Sc6RuSe2 (P-62m)

This crystal was built from Sc6FeSe2 (P-62m) by replacing Fe by Ru.

Method
VASP relaxed the cell in r2SCAN, with PBE PAW potentials (Sc_sv, Se, Ru_pv), a 450 eV cutoff, Gaussian smearing of 0.1 eV. That geometry also served for the hybrid HSE06 (VASP). A copy was also relaxed with PBEsol (VASP) and the machine-learned potential SevenNet-0.

Computing times, on virtual CPUs of a shared Intel Xeon server
Method | k-points | One run
r2SCAN (VASP) | 5×5×9 | not given
r2SCAN (GPAW) | 5×5×9 | 53 min on 8 CPUs
PBEsol (VASP) | 5×5×9 | not given
SCAN (GPAW) | 5×5×9 | 26 min on 4 CPUs
mBEEF (VASP) | 5×5×9 | not given
HSE06 (VASP) | 6×6×8 | not given
SevenNet-0 | n/a | under 1 s on 1 CPU
PBEsol+DMFT (w2dynamics) | 10×6×6 | not given
One run is the wall time to compute the 9-atom cell from scratch, at fixed geometry with those k-points, plus any analysis of its bands, orbitals and charges, which differs between methods. HSE06 (VASP) takes its exact exchange from every second k-point along each axis. DMFT's k-points and times are for primitive cells, which can have fewer atoms, and one run covers its bands and all the iterations of its loop.

HSE06 tends to make a metal's bands too wide and its moments too large, so a GGA is often nearer to measurement. The density of states is a broadened average over interpolated bands, and can be 20% or more from the value at the Fermi level itself.

Structure
Hexagonal, P-62m (No. 189), with a = 7.453 Å, c = 3.761 Å
Sc 3f (0, 0.6017, 0), 3g (0, 0.2476, 1/2)
Ru 1a (0, 0, 0)
Se 2d (1/3, 2/3, 1/2)

Properties
Property | Method and value
Formation energy (eV/atom) | r2SCAN gives −0.936, PBEsol gives −0.883, SevenNet-0 gives −0.908
Volume per atom (Å³) | r2SCAN gives 20.10, PBEsol gives 19.35, SevenNet-0 gives 19.93
Bulk modulus (GPa) | SevenNet-0 gives 81
Density of states at E_F (states/eV per atom) | r2SCAN gives 0.92, HSE06 gives 0.56, PBEsol gives 0.98

It has no band gap in r2SCAN, and the states at the Fermi level are mainly Sc d. It has none in HSE06 either. Dynamical mean-field theory (PBEsol+DMFT in w2dynamics; U = 4.7 eV and J = 0.62 eV on Ru d; a static U of 3 eV on Se p) describes the paramagnet at 600 K. Such results depend on U and J, and some true Mott insulators stay metals. The paramagnet is a Fermi liquid. It has a mass enhancement of 1.0 and no large unscreened d moment.

Stability
At 0 K, SevenNet-0 finds it unstable, with imaginary vibration in a supercell of 18 atoms (down to 37i cm⁻¹).